Relaxed structures: PbSc2ZrO6

Hydrostatic pressure was applied to PbSc2ZrO6. The atoms and the lattice relaxed at each pressure.

PbSc2ZrO6 (R32), at 4 GPa, relaxed in PBEsol (VASP):
{"group": "R32", "cell": {"a": 5.614, "c": 13.545}, "sites": [["O", "9d", 0, 0.425, 0], ["O", "9e", 0, 0.6453, 0.5], ["Pb", "3a", 0, 0, 0], ["Sc", "6c", 0, 0, 0.2505], ["Zr", "3b", 0, 0, 0.5]]}

PbSc2ZrO6 (R32), at 8 GPa, relaxed in PBEsol (VASP):
{"group": "R32", "cell": {"a": 5.586, "c": 13.355}, "sites": [["O", "9d", 0, 0.4247, 0], ["O", "9e", 0, 0.6441, 0.5], ["Pb", "3a", 0, 0, 0], ["Sc", "6c", 0, 0, 0.2498], ["Zr", "3b", 0, 0, 0.5]]}

PbSc2ZrO6 (R32), at 12 GPa, relaxed in PBEsol (VASP):
{"group": "R32", "cell": {"a": 5.561, "c": 13.185}, "sites": [["O", "9d", 0, 0.4242, 0], ["O", "9e", 0, 0.6432, 0.5], ["Pb", "3a", 0, 0, 0], ["Sc", "6c", 0, 0, 0.2491], ["Zr", "3b", 0, 0, 0.5]]}

PbSc2ZrO6 (R32), at 16 GPa, relaxed in PBEsol (VASP):
{"group": "R32", "cell": {"a": 5.538, "c": 13.029}, "sites": [["O", "9d", 0, 0.4238, 0], ["O", "9e", 0, 0.6424, 0.5], ["Pb", "3a", 0, 0, 0], ["Sc", "6c", 0, 0, 0.2485], ["Zr", "3b", 0, 0, 0.5]]}
